Relaxed structures: HfZrS2Se2

In HfZrS2Se2, a fraction x of the Zr atoms was replaced by Ti. Every composition used one cell of 12 atoms with 2 of these sites, and the atoms and the lattice relaxed.

HfZrS2Se2 (P2/m), relaxed in rVV10:
{"group": "P2/m", "cell": {"a": 6.053, "b": 3.739, "c": 6.483, "beta": 91.17}, "sites": [["Hf", "1f", 0, 0.5, 0.5], ["S", "2m", 0.2343, 0, 0.6695], ["Se", "2n", 0.2705, 0.5, 0.1736], ["Zr", "1a", 0, 0, 0]]}

HfZrS2Se2 (P2/m), relaxed in HSE06+D3(BJ):
{"group": "P2/m", "cell": {"a": 5.844, "b": 3.656, "c": 6.334, "beta": 90.99}, "sites": [["Hf", "1f", 0, 0.5, 0.5], ["S", "2m", 0.2418, 0, 0.6691], ["Se", "2n", 0.2754, 0.5, 0.1725], ["Zr", "1a", 0, 0, 0]]}

Hf2ZrTiS4Se4 (C2/m), relaxed in rVV10:
{"group": "C2/m", "cell": {"a": 12.055, "b": 7.373, "c": 8.677, "beta": 132.64}, "sites": [["Hf", "4f", 0.25, 0.25, 0.5], ["S", "4i", 0.2156, 0, 0.6698], ["S", "4i", 0.2255, 0.5, 0.6824], ["Se", "8j", 0.0498, 0.2415, 0.832], ["Ti", "2a", 0, 0, 0], ["Zr", "2b", 0, 0.5, 0]]}

Hf2ZrTiS4Se4 (C2/m), relaxed in HSE06+D3(BJ):
{"group": "C2/m", "cell": {"a": 11.631, "b": 7.201, "c": 8.434, "beta": 132.36}, "sites": [["Hf", "4f", 0.25, 0.25, 0.5], ["S", "4i", 0.2116, 0, 0.6696], ["S", "4i", 0.2221, 0.5, 0.6832], ["Se", "8j", 0.0527, 0.2408, 0.8333], ["Ti", "2a", 0, 0, 0], ["Zr", "2b", 0, 0.5, 0]]}

HfTiS2Se2 (P2/m), relaxed in HSE06+D3(BJ):
{"group": "P2/m", "cell": {"a": 5.784, "b": 3.542, "c": 6.132, "beta": 91.45}, "sites": [["Hf", "1f", 0, 0.5, 0.5], ["S", "2m", 0.2438, 0, 0.684], ["Se", "2n", 0.2688, 0.5, 0.1611], ["Ti", "1a", 0, 0, 0]]}
